LiIn2Se3I (Cm)

LiIn2Se3I was built from AgIn2Se3I (Cm) by replacing Ag by Li.

VASP relaxed the cell in HSE06, with PBE PAW potentials (Li_sv, Se, In_d, I_GW), a 520 eV cutoff, Gaussian smearing of 0.02 eV, 25% exact exchange screened at 0.2 1/Å, and energies, forces and stresses corrected to twice the k-points along each axis by r2SCAN's change. A copy was also relaxed with r2SCAN (VASP) and the machine-learned potential PET-OMAD-S.

Computing times, on virtual CPUs of a shared Intel Xeon server
Method | k-points | One run
HSE06 (VASP) | 4×4×2 | 6.4 min on 16 CPUs
r2SCAN (VASP) | 6×6×4 | 5.1 min on 2 CPUs
rSCAN (VASP) | 6×6×4 | 11 min on 1 CPU
MGGAC (VASP) | 6×6×4 | 4.7 min on 2 CPUs
HSE12s (VASP) | 4×4×2 | 4.9 min on 16 CPUs
PET-OMAD-S | n/a | under 1 s on 1 CPU
One run is the wall time to compute the 7-atom cell from scratch, at fixed geometry with those k-points, plus any analysis of its bands, orbitals and charges, which differs between methods. Semilocal runs correct the energies, forces and stresses of HSE06 (VASP) for a coarse k-mesh, and a single run's time leaves them out.

Spin-orbit coupling is left out of the properties listed below, though the crystal holds I. The formation energy's elemental references include the I2 molecule. The HSE06 k-mesh is coarse, which can put its gap about 0.05 eV off.

{"space_group": "Cm (No. 8)", "abc_angstrom": [14.02, 4.146, 7.506], "angles": [90, 98.94, 90], "sites": [["Se", "2a", 0.4451, 0, 0.7942], ["Se", "2a", 0.6966, 0, 0.5166], ["Se", "2a", 0.9428, 0, 0.2962], ["Li", "2a", 0.999, 0, 0.9855], ["In", "2a", 0.2598, 0, 0.7145], ["In", "2a", 0.5043, 0, 0.4814], ["I", "2a", 0.1976, 0, 0.0417]]}

Property | Method and value
Band gap (eV) | HSE06 gives 2.29, r2SCAN gives 1.75
Formation energy (eV/atom) | HSE06 gives −0.867, r2SCAN gives −0.919, PET-OMAD-S gives −0.717
Volume per atom (Å³) | HSE06 gives 30.79, r2SCAN gives 30.52, PET-OMAD-S gives 29.34
Bulk modulus (GPa) | PET-OMAD-S gives 21

In HSE06 the gap is direct; the valence edge is mainly Se p; the conduction edge is mainly In s and Se p.

At 0 K, PET-OMAD-S finds no imaginary vibration in a supercell of 56 atoms.